Relaxed structures: CsMo3S3

In CsMo3S3, one Mo atom in 12 was replaced by Ti, Ru or Sb. All runs used one cell of 28 atoms, in which the atoms and the lattice relaxed.

CsMo3S3 (P63/m), relaxed in PBEsol (VASP):
{"group": "P6_3/m", "cell": {"a": 9.234, "c": 4.406}, "sites": [["Cs", "2d", "1/3", "2/3", 0.75], ["Mo", "6h", 0.0255, 0.8486, 0.75], ["S", "6h", 0.0494, 0.7195, 0.25]]}

CsMo3S3 (P63/m), relaxed in SOGGA (VASP):
{"group": "P6_3/m", "cell": {"a": 9.18, "c": 4.392}, "sites": [["Cs", "2d", "1/3", "2/3", 0.75], ["Mo", "6h", 0.0254, 0.8478, 0.75], ["S", "6h", 0.049, 0.7186, 0.25]]}

Ti substituting for Mo in CsMo3S3 (P63/m), 1 in 12, spin-polarized, relaxed in PBEsol (VASP):
28
Lattice="0 0 8.835 9.2274 -0.0192 0 -4.6303 8.0061 0" pbc="T T T"
Mo 7.717 0.187 1.09
Mo 0.93 1.209 1.091
S -1.072 2.637 1.099
Cs 4.611 2.668 1.094
S 2.841 5.749 1.097
Mo 5.172 6.578 1.092
S -1.809 7.61 1.079
S 6.35 0.386 3.313
Mo -0.621 1.366 3.313
S 1.691 2.203 3.313
Cs 0.024 5.269 3.313
S 5.617 5.404 3.313
Mo 3.638 6.841 3.313
Ti -2.95 7.779 3.313
Mo 7.717 0.187 5.536
Mo 0.93 1.209 5.535
S -1.072 2.637 5.527
Cs 4.611 2.668 5.532
S 2.841 5.749 5.529
Mo 5.172 6.578 5.534
S -1.809 7.61 5.547
S 6.402 0.385 7.731
Mo -0.579 1.411 7.731
S 1.759 2.234 7.731
Cs -0.005 5.324 7.731
S 5.671 5.359 7.731
Mo 3.663 6.787 7.731
Mo -3.081 7.796 7.731

Ti substituting for Mo in CsMo3S3 (P63/m), 1 in 12, spin-polarized, relaxed in SOGGA (VASP):
28
Lattice="0 0 8.807 9.1705 -0.0202 0 -4.6028 7.963 0" pbc="T T T"
Mo 7.661 0.184 1.087
Mo 0.928 1.208 1.088
S -1.072 2.625 1.096
Cs 4.583 2.654 1.091
S 2.822 5.711 1.094
Mo 5.144 6.537 1.089
S -1.791 7.573 1.074
S 6.303 0.379 3.303
Mo -0.622 1.364 3.303
S 1.683 2.199 3.303
Cs 0.023 5.238 3.303
S 5.588 5.369 3.303
Mo 3.612 6.796 3.303
Ti -2.926 7.739 3.303
Mo 7.661 0.184 5.519
Mo 0.928 1.208 5.517
S -1.072 2.625 5.509
Cs 4.583 2.654 5.514
S 2.822 5.711 5.511
Mo 5.144 6.537 5.516
S -1.791 7.573 5.531
S 6.355 0.378 7.706
Mo -0.581 1.409 7.706
S 1.748 2.228 7.706
Cs -0.006 5.293 7.706
S 5.641 5.326 7.706
Mo 3.637 6.743 7.706
Mo -3.055 7.756 7.706

Ru substituting for Mo in CsMo3S3 (P63/m), 1 in 12, spin-polarized, relaxed in PBEsol (VASP):
28
Lattice="0 0 8.7845 9.2748 0.0045 0 -4.6336 7.9438 0" pbc="T T T"
Mo 7.747 0.211 1.097
Mo 0.945 1.196 1.085
S -1.06 2.634 1.108
Cs 4.635 2.624 1.078
S 2.888 5.708 1.112
Mo 5.234 6.54 1.08
S -1.803 7.542 1.1
S 6.44 0.419 3.294
Mo -0.574 1.409 3.294
S 1.767 2.146 3.294
Cs -0.016 5.352 3.294
S 5.731 5.394 3.294
Mo 3.705 6.75 3.294
Ru -3.084 7.733 3.294
Mo 7.747 0.211 5.491
Mo 0.945 1.196 5.503
S -1.06 2.634 5.48
Cs 4.635 2.624 5.511
S 2.888 5.708 5.477
Mo 5.234 6.54 5.508
S -1.803 7.542 5.488
S 6.435 0.403 7.686
Mo -0.594 1.417 7.686
S 1.736 2.245 7.686
Cs -0.006 5.334 7.686
S 5.68 5.3 7.686
Mo 3.688 6.731 7.686
Mo -3.107 7.732 7.686

Ru substituting for Mo in CsMo3S3 (P63/m), 1 in 12, spin-polarized, relaxed in SOGGA (VASP):
28
Lattice="0 0 8.757 9.2142 0.0077 0 -4.6006 7.8992 0" pbc="T T T"
Mo 7.687 0.211 1.094
Mo 0.941 1.197 1.082
S -1.063 2.622 1.104
Cs 4.606 2.614 1.073
S 2.872 5.672 1.108
Mo 5.209 6.502 1.078
S -1.781 7.506 1.099
S 6.39 0.414 3.284
Mo -0.576 1.406 3.284
S 1.756 2.143 3.284
Cs -0.011 5.317 3.284
S 5.705 5.363 3.284
Mo 3.682 6.707 3.284
Ru -3.055 7.692 3.284
Mo 7.687 0.211 5.474
Mo 0.941 1.197 5.485
S -1.063 2.622 5.463
Cs 4.606 2.614 5.494
S 2.872 5.672 5.46
Mo 5.209 6.502 5.49
S -1.781 7.506 5.468
S 6.385 0.398 7.662
Mo -0.596 1.415 7.662
S 1.726 2.24 7.662
Cs -0.005 5.303 7.662
S 5.656 5.271 7.662
Mo 3.665 6.688 7.662
Mo -3.074 7.691 7.662

Sb substituting for Mo in CsMo3S3 (P63/m), 1 in 12, spin-polarized, relaxed in PBEsol (VASP):
28
Lattice="0 0 8.9759 9.1986 -0.0246 0 -4.6212 8.1076 0" pbc="T T T"
S -1.734 7.696 0.786
Mo 7.711 0.183 1.112
Mo 0.957 1.208 1.058
Cs 4.593 2.69 1.108
S 2.83 5.865 1.139
Mo 5.172 6.664 1.066
S -1.046 2.622 1.151
S 6.367 0.384 3.366
Mo -0.581 1.375 3.366
S 1.648 2.488 3.366
S 5.422 5.206 3.366
Cs -0.103 5.434 3.366
Mo 3.637 6.907 3.366
Sb -2.861 7.876 3.366
Mo 7.711 0.183 5.62
S -1.046 2.622 5.581
Cs 4.593 2.69 5.624
S 2.83 5.865 5.593
Mo 0.957 1.208 5.674
Mo 5.172 6.664 5.666
S -1.734 7.696 5.946
S 6.379 0.385 7.854
Mo -0.595 1.422 7.854
S 1.721 2.253 7.854
Cs -0.006 5.358 7.854
S 5.594 5.437 7.854
Mo 3.618 6.883 7.854
Mo -3.123 7.896 7.854

Sb substituting for Mo in CsMo3S3 (P63/m), 1 in 12, spin-polarized, relaxed in SOGGA (VASP):
28
Lattice="0 0 8.9442 9.1426 -0.0235 0 -4.5922 8.0598 0" pbc="T T T"
S -1.715 7.656 0.787
Mo 7.656 0.181 1.109
Mo 0.954 1.209 1.056
S -1.047 2.611 1.146
Cs 4.565 2.674 1.102
S 2.815 5.822 1.134
Mo 5.148 6.62 1.065
S 6.318 0.379 3.354
Mo -0.585 1.375 3.354
S 1.636 2.48 3.354
S 5.396 5.171 3.354
Cs -0.106 5.407 3.354
Mo 3.613 6.861 3.354
Sb -2.839 7.831 3.354
Mo 7.656 0.181 5.6
S -1.047 2.611 5.562
Cs 4.565 2.674 5.606
S 2.815 5.822 5.574
Mo 5.148 6.62 5.643
Mo 0.954 1.209 5.652
S -1.715 7.656 5.921
S 6.333 0.378 7.826
Mo -0.596 1.419 7.826
S 1.712 2.246 7.826
Cs -0.004 5.327 7.826
S 5.574 5.403 7.826
Mo 3.596 6.834 7.826
Mo -3.095 7.852 7.826
